Relaxed structures: TiMo2TaSi4

Biaxial strain was applied to TiMo2TaSi4 in the (100) plane. Positive strain is tensile. Indices refer to the conventional cell of the ordered crystal (Pmm2). The atoms and the rest of the lattice relaxed, so that the only stress is the imposed one.

TiMo2TaSi4 (Pmm2), relaxed in r2SCAN (VASP):
{"group": "Pmm2", "cell": {"a": 3.123, "b": 7.958, "c": 4.785}, "sites": [["Mo", "1a", 0, 0, 0.9794], ["Mo", "1b", 0, 0.5, 0.9787], ["Si", "2g", 0, 0.2477, 0.6367], ["Si", "2h", 0.5, 0.2467, 0.1106], ["Ta", "1d", 0.5, 0.5, 0.475], ["Ti", "1c", 0.5, 0, 0.4783]]}

TiMo2TaSi4 (Pmm2), -2.4% biaxial strain in the (100) plane, relaxed in r2SCAN (VASP):
{"group": "Pmm2", "cell": {"a": 3.208, "b": 7.767, "c": 4.67}, "sites": [["Mo", "1a", 0, 0, 0.9882], ["Mo", "1b", 0, 0.5, 0.986], ["Si", "2g", 0, 0.2465, 0.6225], ["Si", "2h", 0.5, 0.2473, 0.106], ["Ta", "1d", 0.5, 0.5, 0.4858], ["Ti", "1c", 0.5, 0, 0.4891]]}

TiMo2TaSi4 (Pmm2), -2.4% biaxial strain in the (100) plane, relaxed in PBEsol (VASP):
{"group": "Pmm2", "cell": {"a": 3.172, "b": 7.765, "c": 4.655}, "sites": [["Mo", "1a", 0, 0, 0.9874], ["Mo", "1b", 0, 0.5, 0.9846], ["Si", "2g", 0, 0.2458, 0.6228], ["Si", "2h", 0.5, 0.2471, 0.1082], ["Ta", "1d", 0.5, 0.5, 0.4845], ["Ti", "1c", 0.5, 0, 0.4875]]}

TiMo2TaSi4 (Pmm2), -1.2% biaxial strain in the (100) plane, relaxed in r2SCAN (VASP):
{"group": "Pmm2", "cell": {"a": 3.158, "b": 7.863, "c": 4.727}, "sites": [["Mo", "1a", 0, 0, 0.983], ["Mo", "1b", 0, 0.5, 0.9816], ["Si", "2g", 0, 0.2471, 0.6311], ["Si", "2h", 0.5, 0.2469, 0.1087], ["Ta", "1d", 0.5, 0.5, 0.4793], ["Ti", "1c", 0.5, 0, 0.4827]]}

TiMo2TaSi4 (Pmm2), -1.2% biaxial strain in the (100) plane, relaxed in PBEsol (VASP):
{"group": "Pmm2", "cell": {"a": 3.126, "b": 7.86, "c": 4.713}, "sites": [["Mo", "1a", 0, 0, 0.9824], ["Mo", "1b", 0, 0.5, 0.9805], ["Si", "2g", 0, 0.2464, 0.6298], ["Si", "2h", 0.5, 0.2468, 0.1114], ["Ta", "1d", 0.5, 0.5, 0.4789], ["Ti", "1c", 0.5, 0, 0.4818]]}

TiMo2TaSi4 (Pmm2), +1.2% biaxial strain in the (100) plane, relaxed in r2SCAN (VASP):
{"group": "Pmm2", "cell": {"a": 3.083, "b": 8.054, "c": 4.842}, "sites": [["Mo", "1a", 0, 0, 0.9763], ["Mo", "1b", 0, 0.5, 0.976], ["Si", "2g", 0, 0.2482, 0.643], ["Si", "2h", 0.5, 0.2466, 0.1116], ["Ta", "1d", 0.5, 0.5, 0.4706], ["Ti", "1c", 0.5, 0, 0.4738]]}

TiMo2TaSi4 (Pmm2), +1.2% biaxial strain in the (100) plane, relaxed in PBEsol (VASP):
{"group": "Pmm2", "cell": {"a": 3.047, "b": 8.051, "c": 4.827}, "sites": [["Mo", "1a", 0, 0, 0.9757], ["Mo", "1b", 0, 0.5, 0.9752], ["Si", "2g", 0, 0.2473, 0.6408], ["Si", "2h", 0.5, 0.2465, 0.1148], ["Ta", "1d", 0.5, 0.5, 0.4707], ["Ti", "1c", 0.5, 0, 0.4734]]}

TiMo2TaSi4 (Pmm2), +2.4% biaxial strain in the (100) plane, relaxed in r2SCAN (VASP):
{"group": "Pmm2", "cell": {"a": 3.047, "b": 8.149, "c": 4.9}, "sites": [["Mo", "1a", 0, 0, 0.9738], ["Mo", "1b", 0, 0.5, 0.9742], ["Si", "2g", 0, 0.2485, 0.6475], ["Si", "2h", 0.5, 0.2466, 0.1125], ["Ta", "1d", 0.5, 0.5, 0.4676], ["Ti", "1c", 0.5, 0, 0.4703]]}

TiMo2TaSi4 (Pmm2), +2.4% biaxial strain in the (100) plane, relaxed in PBEsol (VASP):
{"group": "Pmm2", "cell": {"a": 3.001, "b": 8.147, "c": 4.884}, "sites": [["Mo", "1a", 0, 0, 0.9729], ["Mo", "1b", 0, 0.5, 0.9729], ["Si", "2g", 0, 0.2477, 0.6444], ["Si", "2h", 0.5, 0.2468, 0.1167], ["Ta", "1d", 0.5, 0.5, 0.4681], ["Ti", "1c", 0.5, 0, 0.4699]]}

TiMo2TaSi4 (Pmm2), +2.4% biaxial strain in the (100) plane, other dimensions held, relaxed in r2SCAN (VASP):
{"group": "Pmm2", "cell": {"a": 3.123, "b": 8.149, "c": 4.9}, "sites": [["Mo", "1a", 0, 0, 0.9749], ["Mo", "1b", 0, 0.5, 0.9752], ["Si", "2g", 0, 0.2491, 0.6467], ["Si", "2h", 0.5, 0.2465, 0.1109], ["Ta", "1d", 0.5, 0.5, 0.4685], ["Ti", "1c", 0.5, 0, 0.4721]]}

TiMo2TaSi4 (Pmm2), +2.4% biaxial strain in the (100) plane, other dimensions held, relaxed in PBEsol (VASP):
{"group": "Pmm2", "cell": {"a": 3.087, "b": 8.147, "c": 4.884}, "sites": [["Mo", "1a", 0, 0, 0.9744], ["Mo", "1b", 0, 0.5, 0.9744], ["Si", "2g", 0, 0.2482, 0.6439], ["Si", "2h", 0.5, 0.2464, 0.1144], ["Ta", "1d", 0.5, 0.5, 0.4688], ["Ti", "1c", 0.5, 0, 0.472]]}
